Relaxed structures: Sr3HfTiO7

A uniaxial stress strained Sr3HfTiO7 along [001]. Positive strain is tensile. The atoms and the rest of the lattice relaxed, so that the only stress is the imposed one.

Sr3HfTiO7 (I4mm), -1.5% uniaxial strain along [001], relaxed in PBEsol (VASP):
{"group": "I4mm", "cell": {"a": 4.02, "c": 20.138}, "sites": [["Hf", "2a", 0, 0, 0.0984], ["O", "2a", 0, 0, 0.2004], ["O", "2a", 0, 0, 0.806], ["O", "2a", 0, 0, 0.9958], ["O", "4b", 0, 0.5, 0.0967], ["O", "4b", 0, 0.5, 0.4025], ["Sr", "2a", 0, 0, 0.3184], ["Sr", "2a", 0, 0, 0.495], ["Sr", "2a", 0, 0, 0.6872], ["Ti", "2a", 0, 0, 0.9003]]}

Sr3HfTiO7 (I4mm), -0.75% uniaxial strain along [001], relaxed in PBEsol (VASP):
{"group": "I4mm", "cell": {"a": 4.013, "c": 20.291}, "sites": [["Hf", "2a", 0, 0, 0.0983], ["O", "2a", 0, 0, 0.2], ["O", "2a", 0, 0, 0.8064], ["O", "2a", 0, 0, 0.9958], ["O", "4b", 0, 0.5, 0.0967], ["O", "4b", 0, 0.5, 0.4025], ["Sr", "2a", 0, 0, 0.3181], ["Sr", "2a", 0, 0, 0.4949], ["Sr", "2a", 0, 0, 0.6875], ["Ti", "2a", 0, 0, 0.9005]]}

Sr3HfTiO7 (I4mm), +0.75% uniaxial strain along [001], relaxed in PBEsol (VASP):
{"group": "I4mm", "cell": {"a": 4.0, "c": 20.598}, "sites": [["Hf", "2a", 0, 0, 0.0979], ["O", "2a", 0, 0, 0.1991], ["O", "2a", 0, 0, 0.8073], ["O", "2a", 0, 0, 0.9959], ["O", "4b", 0, 0.5, 0.0968], ["O", "4b", 0, 0.5, 0.4026], ["Sr", "2a", 0, 0, 0.3176], ["Sr", "2a", 0, 0, 0.4947], ["Sr", "2a", 0, 0, 0.6879], ["Ti", "2a", 0, 0, 0.9008]]}

Sr3HfTiO7 (I4mm), +1.5% uniaxial strain along [001], relaxed in PBEsol (VASP):
{"group": "I4mm", "cell": {"a": 3.994, "c": 20.751}, "sites": [["Hf", "2a", 0, 0, 0.0977], ["O", "2a", 0, 0, 0.1987], ["O", "2a", 0, 0, 0.8078], ["O", "2a", 0, 0, 0.9959], ["O", "4b", 0, 0.5, 0.0968], ["O", "4b", 0, 0.5, 0.4027], ["Sr", "2a", 0, 0, 0.3174], ["Sr", "2a", 0, 0, 0.4945], ["Sr", "2a", 0, 0, 0.6881], ["Ti", "2a", 0, 0, 0.9009]]}

Sr3HfTiO7 (I4mm), +1.5% uniaxial strain along [001], other dimensions held, relaxed in PBEsol (VASP):
{"group": "I4mm", "cell": {"a": 4.006, "c": 20.751}, "sites": [["Hf", "2a", 0, 0, 0.0977], ["O", "2a", 0, 0, 0.1987], ["O", "2a", 0, 0, 0.8079], ["O", "2a", 0, 0, 0.9959], ["O", "4b", 0, 0.5, 0.0968], ["O", "4b", 0, 0.5, 0.4027], ["Sr", "2a", 0, 0, 0.3175], ["Sr", "2a", 0, 0, 0.4945], ["Sr", "2a", 0, 0, 0.6879], ["Ti", "2a", 0, 0, 0.9009]]}
